Orthorhombic Cs2Ag8Te3Se3 from first principles

The starting structure is that of CsCu4Se3 (P4/mmm), with half of the Se replaced by Te and Cu replaced by Ag in one ordered arrangement.

The geometry is from PBEsol (420 eV cutoff) under symmetry constraints. Values from the machine-learned potential MACE-MPA-0 follow a separate relaxation.

Computing times, on virtual CPUs of a shared Intel Xeon (Granite Rapids) server
Method | k-points | One run
PBEsol | 7×3×4 | 5.1 min on 2 CPUs
r2SCAN | 7×3×4 | 5.1 min on 4 CPUs
MACE-MPA-0 | n/a | under 1 s on 1 CPU
One run is the wall time to compute the 16-atom cell from scratch, at fixed geometry with those k-points, plus any analysis of its bands, orbitals and charges, which differs between methods.

The density of states is a broadened average over interpolated bands, and can be 20% or more from the value at the Fermi level itself.

The crystal is orthorhombic (Pmm2). Its primitive cell in POSCAR format:
Cs2Ag8Te3Se3
1.0
4.3838 0 0
0 10.7551 0
0 0 8.8543
Se Ag Te Cs
3 8 3 2
Direct
0.5 0.3135 0.2415
0.5 0.6865 0.2415
0 0 0.0228
0.5 0.8425 0.0086
0 0.1803 0.2497
0 0.8197 0.2497
0.5 0.1575 0.0086
0.5 0.8283 0.4823
0 0.1429 0.7665
0 0.8571 0.7665
0.5 0.1717 0.4823
0.5 0.3012 0.7492
0.5 0.6988 0.7492
0 0 0.49
0 0.5 0.0082
0 0.5 0.4836

Property | Method and value
Formation energy (eV/atom) | PBEsol gives −0.288, MACE-MPA-0 gives −0.347
Volume per atom (Å³) | PBEsol gives 26.09, MACE-MPA-0 gives 28.40
Density of states within 0.4 eV of E_F (states/eV per atom) | PBEsol gives 0.37

It has no band gap in PBEsol, and the states at the Fermi level are mainly Te p, Se p and Ag d.

At 0 K, MACE-MPA-0 finds a vibration that is very soft or unstable.